GeZn3O4 (P3m1)

This crystal was modelled from CdZn3O4 (P3m1; itself made from ZnO by substitution) by replacing Cd by Ge.

VASP relaxed the cell in PBE, with PBE PAW potentials (O, Zn, Ge_d), a 520 eV cutoff, Gaussian smearing of 0.1 eV. A copy was also relaxed with the machine-learned potential MACE-MPA-0.

Computing times, on virtual CPUs of a shared server
Method | k-points | One run
PBE (VASP) | 13×13×4 | 3.4 min on 2 CPUs
MACE-MPA-0 | n/a | 1 s on 1 CPU
One run is the wall time to compute the 8-atom cell from scratch, at fixed geometry with those k-points, plus any analysis of its bands, orbitals and charges, which differs between methods.

A machine-learned potential finds that this structure, once disturbed, distorts and gains at least 63 meV per atom.

Property | PBE | MACE-MPA-0
Band gap (eV) | 0.59 | n/a
Formation energy (eV/atom) | −1.225 | −1.373
Volume per atom (Å³) | 13.41 | 13.53
Harmonic-mean electron mass (m_e) | 0.237 | n/a
Harmonic-mean hole mass (m_e) | 2.21 | n/a

In PBE the gap is indirect; the valence edge is mainly O p and Ge s; the conduction edge is mainly Zn s and O s.

At 0 K, MACE-MPA-0 finds it unstable against strain.

The crystal is trigonal (P3m1). Its primitive cell in extended XYZ format, in Å:
8
Lattice="1.6554 -2.8672 0 -3.3108 0 0 0 0 -11.2999" pbc="T T T"
O 0 -1.911 -6.213
O -1.655 -0.956 -8.816
O 0 -1.911 -0.985
O -1.655 -0.956 -3.603
Zn 0 -1.911 -8.271
Zn 0 -1.911 -3.06
Zn -1.655 -0.956 -5.671
Ge -1.655 -0.956 -11.286

Zn has 4 O at 1.99 to 2.08 Å; Ge has 4 O at 2.16 to 2.47 Å.